Relaxed structures: Si3C

The amount of B in Si3C was varied, by putting it in place of one C atom in cells of 32 and 16 atoms. In each cell the atoms and the lattice relaxed.

Si3C (C2/m), relaxed in r2SCAN (VASP):
{"group": "C2/m", "cell": {"a": 11.601, "b": 3.423, "c": 6.152, "beta": 100.36}, "sites": [["C", "4i", 0.0258, 0.5, 0.8849], ["Si", "4i", 0.022, 0, 0.2964], ["Si", "4i", 0.1939, 0.5, 0.918], ["Si", "4i", 0.2248, 0, 0.3853]]}

Si3C (C2/m), relaxed in PBE (Quantum ESPRESSO):
{"group": "C2/m", "cell": {"a": 11.654, "b": 3.424, "c": 6.183, "beta": 100.33}, "sites": [["C", "4i", 0.0252, 0.5, 0.8872], ["Si", "4i", 0.0215, 0, 0.2953], ["Si", "4i", 0.1929, 0.5, 0.9184], ["Si", "4i", 0.2247, 0, 0.384]]}

B substituting for C in Si3C (C2/m), 12.5% B, relaxed in r2SCAN (VASP):
32
Lattice="-5.863 -5.097 0.0005 -4.7969 1.6994 -6.0449 1.0653 -6.7948 -6.0437" pbc="T T T"
Si -6.084 -6.803 -11.58
Si -3.819 -5.089 -10.291
Si -7.425 -10.193 -9.774
Si -7.393 -6.788 -9.765
Si -6.956 -8.496 -8.381
Si -6.994 -5.115 -8.322
Si -4.754 -1.712 -7.857
Si -4.704 -8.473 -7.848
Si -4.729 -5.093 -7.843
C -4.311 -3.397 -6.854
C -4.378 -10.177 -6.744
C -4.363 -6.8 -6.732
C -4.395 -0.008 -6.74
Si -2.423 -3.388 -6.59
Si -2.443 -6.796 -6.536
Si -8.347 -5.096 -6.535
Si -7.148 -6.793 -5.532
Si -1.296 -5.084 -5.529
Si -7.187 -3.402 -5.544
B -5.178 -3.399 -5.384
C -5.235 -10.183 -5.344
C -5.223 -6.836 -5.336
C -5.234 0.035 -5.333
Si -4.867 -8.497 -4.254
Si -4.858 -5.148 -4.222
Si -4.849 -1.65 -4.221
Si -2.594 -5.137 -3.701
Si -2.582 -1.67 -3.705
Si -2.231 -3.404 -2.323
Si -2.186 0.024 -2.302
Si -5.788 -5.105 -1.793
Si -3.537 -3.406 -0.498

B substituting for C in Si3C (C2/m), 12.5% B, relaxed in PBE (Quantum ESPRESSO):
32
Lattice="-5.8916 -5.1164 0.0018 -4.8187 1.7055 -6.0554 1.0721 -6.8208 -6.0563" pbc="T T T"
Si -6.1 -6.832 -11.609
Si -3.837 -5.11 -10.314
Si -7.453 -10.231 -9.803
Si -7.422 -6.811 -9.788
Si -6.99 -8.529 -8.394
Si -7.029 -5.134 -8.329
Si -4.722 -8.505 -7.859
Si -4.748 -5.115 -7.854
Si -4.775 -1.719 -7.869
C -4.336 -3.411 -6.859
C -4.407 -10.216 -6.744
C -4.392 -6.827 -6.731
C -4.424 -0.009 -6.743
Si -2.439 -3.401 -6.597
Si -2.463 -6.824 -6.539
Si -8.396 -5.116 -6.537
Si -7.206 -3.416 -5.564
Si -7.172 -6.819 -5.548
Si -1.293 -5.104 -5.545
C -5.252 -10.222 -5.363
C -5.238 -6.862 -5.355
B -5.192 -3.413 -5.403
C -5.249 0.034 -5.353
Si -4.893 -8.529 -4.263
Si -4.886 -5.168 -4.232
Si -4.873 -1.657 -4.234
Si -2.604 -5.157 -3.711
Si -2.589 -1.673 -3.715
Si -2.248 -3.416 -2.321
Si -2.203 0.029 -2.3
Si -5.815 -5.125 -1.793
Si -3.564 -3.42 -0.488

B substituting for C in Si3C (C2/m), 25% B, relaxed in r2SCAN (VASP):
16
Lattice="5.9086 1.6896 0.0158 0.0008 6.7562 0.0004 -1.0577 3.3783 6.0568" pbc="T T T"
Si 3.543 3.382 0.527
Si 3.515 6.752 0.556
C 5.466 3.382 0.726
B 5.527 6.757 0.683
Si -0.07 3.349 1.821
Si -0.082 6.787 1.833
Si 2.211 3.344 2.34
Si 2.174 6.791 2.353
Si 2.619 5.067 3.749
Si 2.703 8.447 3.784
Si 4.916 5.043 4.25
Si 4.95 8.468 4.259
C -0.583 8.444 5.262
C -0.64 5.07 5.362
Si 1.294 8.464 5.523
Si 1.271 5.048 5.556

B substituting for C in Si3C (C2/m), 25% B, relaxed in PBE (Quantum ESPRESSO):
16
Lattice="5.9403 1.6932 0.0164 0.0008 6.7703 0.0004 -1.0627 3.3853 6.0687" pbc="T T T"
Si 3.574 3.389 0.52
Si 3.547 6.768 0.553
C 5.506 3.389 0.716
B 5.563 6.771 0.677
Si -0.073 3.357 1.82
Si -0.087 6.8 1.831
Si 2.227 3.347 2.337
Si 2.185 6.808 2.351
Si 2.63 5.077 3.761
Si 2.716 8.463 3.803
Si 4.944 5.055 4.261
Si 4.98 8.484 4.271
C -0.594 8.462 5.279
C -0.652 5.08 5.384
Si 1.293 8.484 5.544
Si 1.269 5.057 5.575
